Crystal record: In3Na5O4 (C2/m)

This crystal was built from In3Cu5O4 (C2/m; itself made from Cu2O by substitution) by replacing Cu by Li, then replacing Li by Na.

PBE: plane-wave DFT (VASP), gave the structure
SevenNet-0: machine-learned potential, relaxed for itself

Computing times, on virtual CPUs of a shared server
Method | k-points | One run
PBE (VASP) | 6×6×6 | 3.3 min on 4 CPUs
SevenNet-0 | n/a | under 1 s on 1 CPU
One run is the wall time to compute the 12-atom cell from scratch, at fixed geometry with those k-points, plus any analysis of its bands, orbitals and charges, which differs between methods.

The cell's proportions changed by 32% as it relaxed. A machine-learned potential finds that this structure, once disturbed, distorts and gains at least 192 meV per atom. The density of states is a broadened average over interpolated bands, and can be 20% or more from the value at the Fermi level itself.

Property | Method and value
Formation energy (eV/atom) | PBE gives −0.880, SevenNet-0 gives −0.973
Volume per atom (Å³) | PBE gives 18.71, SevenNet-0 gives 18.59
Bulk modulus (GPa) | SevenNet-0 gives 41
Density of states within 0.4 eV of E_F (states/eV per atom) | PBE gives 0.24

It has no band gap in PBE, and the states at the Fermi level are mainly O p and In p.

At 0 K, SevenNet-0 finds it unstable, with imaginary vibration at the zone centre (down to 68i cm⁻¹).

data_In3Na5O4
_symmetry_space_group_name_H-M 'C2/m'
_symmetry_Int_Tables_number 12
_cell_length_a 8.451
_cell_length_b 8.525
_cell_length_c 6.516
_cell_angle_alpha 90
_cell_angle_beta 106.94
_cell_angle_gamma 90
loop_
_atom_site_label
_atom_site_fract_x
_atom_site_fract_y
_atom_site_fract_z
O1 0.8057 0 0.1449
O2 0.1916 0 0.3181
Na1 0.2578 0.2539 0.2516
Na2 0 0 0.5
In1 0 0 0
In2 0 0.5 0
In3 0 0.5 0.5